Trigonal FeScF6 from first principles

FeScF6 was modelled from RuAuF6 (R-3) by replacing Ru by Fe, then replacing Au by Sc.

We optimised the atoms and lattice with plane-wave r2SCAN in our DFT code, keeping the symmetry. We then ran G0W0@HSE06 (VASP) on the result. For comparison we relaxed it with PBEsol (our DFT code).

Computing times, on virtual CPUs of a shared Intel Xeon server
Method | k-points | One run
r2SCAN (our DFT code) | 6×6×6 | 64 s on 1 CPU
PBEsol (our DFT code) | 6×6×6 | 61 s on 1 CPU
r2SCAN+rVV10 (our DFT code) | 6×6×6 | 52 s on 1 CPU
HSE06 (our DFT code) | 6×6×6 | 66 s on 6 CPUs
r2SCANh (our DFT code) | 3×3×3 | 1.7 min on 1 CPU
G0W0@HSE06 (VASP) | 2×2×2 | not given
G0W0+BSE (VASP) | 4×4×4 | not given
PBEsol+DMFT (w2dynamics) | 8×8×8 | not given
One run is the wall time to compute the 8-atom cell from scratch, at fixed geometry with those k-points, plus any analysis of its bands, orbitals and charges, which differs between methods. Semilocal runs correct the energies, forces and stresses of r2SCANh (our DFT code) for a coarse k-mesh, and a single run's time leaves them out. The time of a method with +BSE in its name includes its semilocal bands and screening, but not the run whose gap it borrows. DMFT's k-points and times are for primitive cells, which can have fewer atoms, and one run covers its bands and all the iterations of its loop.

The G0W0@HSE06 gap is rough, as its basis and k-mesh aren't fully converged. Bulk FeScF6 was computed with parallel spins. At its relaxed geometry under PBEsol, the lower of two antiparallel starts ends within 15 meV per magnetic atom, so the true order is left open.

data_FeScF6
_symmetry_space_group_name_H-M 'R-3'
_symmetry_Int_Tables_number 148
_cell_length_a 5.317
_cell_length_b 5.317
_cell_length_c 13.712
_cell_angle_alpha 90
_cell_angle_beta 90
_cell_angle_gamma 120
loop_
_atom_site_label
_atom_site_fract_x
_atom_site_fract_y
_atom_site_fract_z
F1 0.0789 0.3413 0.0851
Fe1 0 0 0.5
Sc1 0 0 0

Band gap (eV): r2SCAN gives 2.84, G0W0@HSE06 gives 8.80, PBEsol gives 1.52
Formation energy (eV/atom): r2SCAN gives −3.430, PBEsol gives −3.040
Spin moment per atom (μB): r2SCAN gives 0.62, PBEsol gives 0.62
Volume per atom (Å³): r2SCAN gives 13.99, PBEsol gives 14.75
Bulk modulus (GPa): PBEsol gives 13
Shear modulus (GPa): PBEsol gives 25

In r2SCAN the valence edge is mainly F p and Fe d; the conduction edge is mainly Fe d. The machine-learned potential MACE-MPA-0 disagrees on the bulk modulus, giving 34 GPa. r2SCAN+rVV10 in our DFT code disagrees on the volume per atom, giving 12.95 Å³. Dynamical mean-field theory (PBEsol+DMFT in w2dynamics; U = 7.2 eV and J = 0.82 eV on Fe d; a static U of 12 eV on F p) describes the paramagnet at 600 K. Such results depend on U and J, and a gap is typically 0.6 eV off. The paramagnet is an insulator, whose states are 58% Fe d just below the gap and 92% just above. It has a gap of about 6.1 eV and unscreened d moments of up to 4.8 μB. Excitons were added by the Bethe-Salpeter equation (G0W0+BSE, in VASP), on r2SCAN bands moved rigidly to the gap of G0W0@HSE06. In tests, such excitons' binding energies lay 10 to 90% above those of published calculations. The ions are held still. In a polar crystal their screening weakens the real binding, at times severalfold if it is well under 1 eV. In a magnet the binding energy is rough, and excitons that flip a spin are left out. The equation's k-mesh and limited bands can put its refractive index 5% off, or 10% near the absorption edge. Too narrow a borrowed gap puts the excitons too low by as much, and an index too high. In G0W0+BSE, the lowest direct exciton's binding energy is 2.97 eV, the lowest bright exciton's energy is 7.59 eV and the mean refractive index at 589 nm is 1.45. The binding energy counts from the smallest direct gap, and that exciton is dark or weak.

At 0 K, r2SCAN finds no imaginary vibration at the zone centre. The hybrid HSE06 in our DFT code relaxes the crystal into a higher symmetry, or very nearly so.